Relaxed structures: Ta3VN4O4

A uniaxial stress strained Ta3VN4O4 along [010]. Positive strain is tensile. Indices refer to the conventional cell of the ordered crystal (Cm). The atoms and the rest of the lattice relaxed, so that the only stress is the imposed one.

Ta3VN4O4 (Cm), relaxed in PBE (VASP):
{"group": "Cm", "cell": {"a": 12.928, "b": 3.886, "c": 6.627, "beta": 107.29}, "sites": [["N", "2a", 0.049, 0.5, 0.8431], ["N", "2a", 0.2365, 0, 0.8566], ["N", "2a", 0.2554, 0.5, 0.1505], ["N", "2a", 0.4403, 0, 0.1201], ["O", "2a", 0.1296, 0, 0.2012], ["O", "2a", 0.1337, 0.5, 0.5032], ["O", "2a", 0.3582, 0, 0.5044], ["O", "2a", 0.3685, 0.5, 0.7957], ["Ta", "2a", 0.0986, 0.5, 0.2066], ["Ta", "2a", 0.2087, 0.5, 0.8032], ["Ta", "2a", 0.3074, 0, 0.2074], ["V", "2a", 0.4143, 0, 0.8081]]}

Ta3VN4O4 (Cm), relaxed in RPBE (SIESTA):
{"group": "Cm", "cell": {"a": 12.998, "b": 3.902, "c": 6.668, "beta": 107.35}, "sites": [["N", "2a", 0.0492, 0.5, 0.8427], ["N", "2a", 0.2352, 0, 0.8563], ["N", "2a", 0.2551, 0.5, 0.1506], ["N", "2a", 0.4407, 0, 0.1197], ["O", "2a", 0.1287, 0, 0.2015], ["O", "2a", 0.1336, 0.5, 0.5034], ["O", "2a", 0.3589, 0, 0.5018], ["O", "2a", 0.3678, 0.5, 0.795], ["Ta", "2a", 0.0989, 0.5, 0.2087], ["Ta", "2a", 0.2087, 0.5, 0.8033], ["Ta", "2a", 0.3081, 0, 0.2079], ["V", "2a", 0.4151, 0, 0.8092]]}

Ta3VN4O4 (Cm), -3% uniaxial strain along [010], relaxed in r2SCAN (VASP):
{"group": "Cm", "cell": {"a": 12.997, "b": 3.74, "c": 6.639, "beta": 107.34}, "sites": [["N", "2a", 0.0482, 0.5, 0.8457], ["N", "2a", 0.2416, 0, 0.856], ["N", "2a", 0.2535, 0.5, 0.1475], ["N", "2a", 0.4411, 0, 0.121], ["O", "2a", 0.1301, 0.5, 0.5025], ["O", "2a", 0.1346, 0, 0.2043], ["O", "2a", 0.361, 0, 0.5052], ["O", "2a", 0.3678, 0.5, 0.7937], ["Ta", "2a", 0.0965, 0.5, 0.2068], ["Ta", "2a", 0.2015, 0.5, 0.8002], ["Ta", "2a", 0.3111, 0, 0.2107], ["V", "2a", 0.4131, 0, 0.8064]]}

Ta3VN4O4 (Cm), -3% uniaxial strain along [010], relaxed in PBEsol (Quantum ESPRESSO):
{"group": "Cm", "cell": {"a": 12.956, "b": 3.74, "c": 6.597, "beta": 107.27}, "sites": [["N", "2a", 0.0485, 0.5, 0.8457], ["N", "2a", 0.2421, 0, 0.8568], ["N", "2a", 0.2536, 0.5, 0.1471], ["N", "2a", 0.4408, 0, 0.121], ["O", "2a", 0.1299, 0.5, 0.5017], ["O", "2a", 0.135, 0, 0.2032], ["O", "2a", 0.3602, 0, 0.5064], ["O", "2a", 0.368, 0.5, 0.7947], ["Ta", "2a", 0.0966, 0.5, 0.2038], ["Ta", "2a", 0.2024, 0.5, 0.8007], ["Ta", "2a", 0.31, 0, 0.2103], ["V", "2a", 0.413, 0, 0.8085]]}

Ta3VN4O4 (Cm), -3% uniaxial strain along [010], relaxed in RPBE (SIESTA):
{"group": "Cm", "cell": {"a": 13.154, "b": 3.785, "c": 6.718, "beta": 107.51}, "sites": [["N", "2a", 0.0485, 0.5, 0.8441], ["N", "2a", 0.2394, 0, 0.8567], ["N", "2a", 0.253, 0.5, 0.1483], ["N", "2a", 0.4416, 0, 0.1205], ["O", "2a", 0.1303, 0.5, 0.5033], ["O", "2a", 0.1325, 0, 0.2032], ["O", "2a", 0.3621, 0, 0.5009], ["O", "2a", 0.3674, 0.5, 0.793], ["Ta", "2a", 0.097, 0.5, 0.2096], ["Ta", "2a", 0.202, 0.5, 0.8017], ["Ta", "2a", 0.3115, 0, 0.21], ["V", "2a", 0.4148, 0, 0.8085]]}

Ta3VN4O4 (Cm), -1.5% uniaxial strain along [010], relaxed in r2SCAN (VASP):
{"group": "Cm", "cell": {"a": 12.916, "b": 3.798, "c": 6.615, "beta": 107.24}, "sites": [["N", "2a", 0.0485, 0.5, 0.8445], ["N", "2a", 0.2397, 0, 0.8563], ["N", "2a", 0.2544, 0.5, 0.1488], ["N", "2a", 0.4407, 0, 0.1208], ["O", "2a", 0.132, 0.5, 0.5026], ["O", "2a", 0.1322, 0, 0.2024], ["O", "2a", 0.3592, 0, 0.5055], ["O", "2a", 0.3682, 0.5, 0.7949], ["Ta", "2a", 0.0975, 0.5, 0.2066], ["Ta", "2a", 0.205, 0.5, 0.801], ["Ta", "2a", 0.3094, 0, 0.2098], ["V", "2a", 0.4134, 0, 0.807]]}

Ta3VN4O4 (Cm), -1.5% uniaxial strain along [010], relaxed in PBEsol (Quantum ESPRESSO):
{"group": "Cm", "cell": {"a": 12.873, "b": 3.798, "c": 6.574, "beta": 107.19}, "sites": [["N", "2a", 0.0489, 0.5, 0.8445], ["N", "2a", 0.24, 0, 0.8569], ["N", "2a", 0.2547, 0.5, 0.1487], ["N", "2a", 0.4404, 0, 0.1208], ["O", "2a", 0.1318, 0.5, 0.5019], ["O", "2a", 0.1324, 0, 0.2009], ["O", "2a", 0.3584, 0, 0.5068], ["O", "2a", 0.3686, 0.5, 0.7961], ["Ta", "2a", 0.0976, 0.5, 0.2036], ["Ta", "2a", 0.2057, 0.5, 0.8016], ["Ta", "2a", 0.3083, 0, 0.2093], ["V", "2a", 0.4133, 0, 0.809]]}

Ta3VN4O4 (Cm), -1.5% uniaxial strain along [010], relaxed in RPBE (SIESTA):
{"group": "Cm", "cell": {"a": 13.07, "b": 3.843, "c": 6.692, "beta": 107.41}, "sites": [["N", "2a", 0.0489, 0.5, 0.8432], ["N", "2a", 0.2373, 0, 0.8569], ["N", "2a", 0.254, 0.5, 0.1495], ["N", "2a", 0.4411, 0, 0.12], ["O", "2a", 0.1305, 0, 0.202], ["O", "2a", 0.1321, 0.5, 0.5033], ["O", "2a", 0.3604, 0, 0.5014], ["O", "2a", 0.3674, 0.5, 0.7941], ["Ta", "2a", 0.098, 0.5, 0.2091], ["Ta", "2a", 0.2055, 0.5, 0.8023], ["Ta", "2a", 0.3098, 0, 0.2091], ["V", "2a", 0.415, 0, 0.809]]}

Ta3VN4O4 (Cm), +1.5% uniaxial strain along [010], relaxed in r2SCAN (VASP):
{"group": "Cm", "cell": {"a": 12.782, "b": 3.914, "c": 6.567, "beta": 107.13}, "sites": [["N", "2a", 0.0493, 0.5, 0.8433], ["N", "2a", 0.236, 0, 0.8548], ["N", "2a", 0.2563, 0.5, 0.1511], ["N", "2a", 0.4398, 0, 0.1202], ["O", "2a", 0.1287, 0, 0.2009], ["O", "2a", 0.1348, 0.5, 0.5032], ["O", "2a", 0.3561, 0, 0.5057], ["O", "2a", 0.3696, 0.5, 0.7965], ["Ta", "2a", 0.099, 0.5, 0.2062], ["Ta", "2a", 0.2109, 0.5, 0.8031], ["Ta", "2a", 0.3058, 0, 0.2073], ["V", "2a", 0.4137, 0, 0.8078]]}

Ta3VN4O4 (Cm), +1.5% uniaxial strain along [010], relaxed in PBEsol (Quantum ESPRESSO):
{"group": "Cm", "cell": {"a": 12.73, "b": 3.913, "c": 6.528, "beta": 107.11}, "sites": [["N", "2a", 0.0498, 0.5, 0.8434], ["N", "2a", 0.2359, 0, 0.8552], ["N", "2a", 0.257, 0.5, 0.1517], ["N", "2a", 0.4395, 0, 0.1202], ["O", "2a", 0.1283, 0, 0.1991], ["O", "2a", 0.1349, 0.5, 0.5026], ["O", "2a", 0.3553, 0, 0.507], ["O", "2a", 0.3704, 0.5, 0.7976], ["Ta", "2a", 0.0993, 0.5, 0.2032], ["Ta", "2a", 0.2115, 0.5, 0.8037], ["Ta", "2a", 0.3046, 0, 0.2066], ["V", "2a", 0.4137, 0, 0.8097]]}

Ta3VN4O4 (Cm), +1.5% uniaxial strain along [010], relaxed in RPBE (SIESTA):
{"group": "Cm", "cell": {"a": 12.934, "b": 3.961, "c": 6.642, "beta": 107.3}, "sites": [["N", "2a", 0.0495, 0.5, 0.8425], ["N", "2a", 0.2335, 0, 0.8547], ["N", "2a", 0.2561, 0.5, 0.1514], ["N", "2a", 0.4402, 0, 0.1194], ["O", "2a", 0.1275, 0, 0.2013], ["O", "2a", 0.1348, 0.5, 0.5036], ["O", "2a", 0.3575, 0, 0.5017], ["O", "2a", 0.3685, 0.5, 0.7957], ["Ta", "2a", 0.0997, 0.5, 0.2084], ["Ta", "2a", 0.2115, 0.5, 0.8045], ["Ta", "2a", 0.3062, 0, 0.2067], ["V", "2a", 0.4152, 0, 0.81]]}

Ta3VN4O4 (Cm), +3% uniaxial strain along [010], relaxed in r2SCAN (VASP):
{"group": "Cm", "cell": {"a": 12.725, "b": 3.972, "c": 6.544, "beta": 107.12}, "sites": [["N", "2a", 0.0495, 0.5, 0.8431], ["N", "2a", 0.2346, 0, 0.8535], ["N", "2a", 0.2573, 0.5, 0.152], ["N", "2a", 0.4393, 0, 0.1201], ["O", "2a", 0.1276, 0, 0.2006], ["O", "2a", 0.1361, 0.5, 0.5035], ["O", "2a", 0.3548, 0, 0.5056], ["O", "2a", 0.3704, 0.5, 0.7971], ["Ta", "2a", 0.0995, 0.5, 0.2061], ["Ta", "2a", 0.2132, 0.5, 0.8045], ["Ta", "2a", 0.3039, 0, 0.2058], ["V", "2a", 0.4137, 0, 0.808]]}

Ta3VN4O4 (Cm), +3% uniaxial strain along [010], relaxed in PBEsol (Quantum ESPRESSO):
{"group": "Cm", "cell": {"a": 12.67, "b": 3.971, "c": 6.506, "beta": 107.11}, "sites": [["N", "2a", 0.0501, 0.5, 0.8432], ["N", "2a", 0.2342, 0, 0.8536], ["N", "2a", 0.2582, 0.5, 0.153], ["N", "2a", 0.439, 0, 0.1201], ["O", "2a", 0.1269, 0, 0.1988], ["O", "2a", 0.1362, 0.5, 0.503], ["O", "2a", 0.354, 0, 0.5069], ["O", "2a", 0.3713, 0.5, 0.7982], ["Ta", "2a", 0.0999, 0.5, 0.2031], ["Ta", "2a", 0.2139, 0.5, 0.8052], ["Ta", "2a", 0.3027, 0, 0.2051], ["V", "2a", 0.4136, 0, 0.8098]]}

Ta3VN4O4 (Cm), +3% uniaxial strain along [010], relaxed in PBE (VASP):
{"group": "Cm", "cell": {"a": 12.805, "b": 4.003, "c": 6.579, "beta": 107.24}, "sites": [["N", "2a", 0.0497, 0.5, 0.8427], ["N", "2a", 0.2332, 0, 0.8536], ["N", "2a", 0.2575, 0.5, 0.1526], ["N", "2a", 0.4394, 0, 0.1198], ["O", "2a", 0.1269, 0, 0.2005], ["O", "2a", 0.1362, 0.5, 0.5037], ["O", "2a", 0.3554, 0, 0.5044], ["O", "2a", 0.3701, 0.5, 0.797], ["Ta", "2a", 0.0999, 0.5, 0.2062], ["Ta", "2a", 0.2138, 0.5, 0.806], ["Ta", "2a", 0.3036, 0, 0.2046], ["V", "2a", 0.4143, 0, 0.8088]]}

Ta3VN4O4 (Cm), +3% uniaxial strain along [010], relaxed in RPBE (SIESTA):
{"group": "Cm", "cell": {"a": 12.877, "b": 4.019, "c": 6.618, "beta": 107.28}, "sites": [["N", "2a", 0.0499, 0.5, 0.8426], ["N", "2a", 0.2321, 0, 0.8529], ["N", "2a", 0.2571, 0.5, 0.1522], ["N", "2a", 0.4397, 0, 0.1195], ["O", "2a", 0.1266, 0, 0.2011], ["O", "2a", 0.136, 0.5, 0.5037], ["O", "2a", 0.3561, 0, 0.5018], ["O", "2a", 0.3692, 0.5, 0.7965], ["Ta", "2a", 0.1002, 0.5, 0.208], ["Ta", "2a", 0.2138, 0.5, 0.8059], ["Ta", "2a", 0.3042, 0, 0.2054], ["V", "2a", 0.4151, 0, 0.8104]]}

Ta3VN4O4 (Cm), +3% uniaxial strain along [010], other dimensions held, relaxed in r2SCAN (VASP):
{"group": "Cm", "cell": {"a": 12.845, "b": 3.972, "c": 6.591, "beta": 107.17}, "sites": [["N", "2a", 0.0487, 0.5, 0.8429], ["N", "2a", 0.2349, 0, 0.8547], ["N", "2a", 0.256, 0.5, 0.1506], ["N", "2a", 0.4397, 0, 0.1201], ["O", "2a", 0.1282, 0, 0.2008], ["O", "2a", 0.137, 0.5, 0.5034], ["O", "2a", 0.3554, 0, 0.504], ["O", "2a", 0.369, 0.5, 0.7971], ["Ta", "2a", 0.0994, 0.5, 0.207], ["Ta", "2a", 0.2129, 0.5, 0.8047], ["Ta", "2a", 0.3046, 0, 0.206], ["V", "2a", 0.414, 0, 0.8086]]}

Ta3VN4O4 (Cm), +3% uniaxial strain along [010], other dimensions held, relaxed in PBEsol (Quantum ESPRESSO):
{"group": "Cm", "cell": {"a": 12.797, "b": 3.971, "c": 6.551, "beta": 107.14}, "sites": [["N", "2a", 0.0494, 0.5, 0.8433], ["N", "2a", 0.2347, 0, 0.855], ["N", "2a", 0.2568, 0.5, 0.1515], ["N", "2a", 0.4393, 0, 0.1199], ["O", "2a", 0.1277, 0, 0.1992], ["O", "2a", 0.137, 0.5, 0.5029], ["O", "2a", 0.3548, 0, 0.5053], ["O", "2a", 0.3698, 0.5, 0.7981], ["Ta", "2a", 0.0997, 0.5, 0.204], ["Ta", "2a", 0.2135, 0.5, 0.8053], ["Ta", "2a", 0.3034, 0, 0.2052], ["V", "2a", 0.4141, 0, 0.8103]]}

Ta3VN4O4 (Cm), +3% uniaxial strain along [010], other dimensions held, relaxed in RPBE (SIESTA):
{"group": "Cm", "cell": {"a": 12.997, "b": 4.019, "c": 6.668, "beta": 107.34}, "sites": [["N", "2a", 0.049, 0.5, 0.8422], ["N", "2a", 0.2324, 0, 0.854], ["N", "2a", 0.2558, 0.5, 0.1505], ["N", "2a", 0.4402, 0, 0.1192], ["O", "2a", 0.1271, 0, 0.2015], ["O", "2a", 0.1366, 0.5, 0.5036], ["O", "2a", 0.3566, 0, 0.4994], ["O", "2a", 0.3679, 0.5, 0.7964], ["Ta", "2a", 0.1003, 0.5, 0.2094], ["Ta", "2a", 0.2135, 0.5, 0.8062], ["Ta", "2a", 0.305, 0, 0.2057], ["V", "2a", 0.4157, 0, 0.812]]}
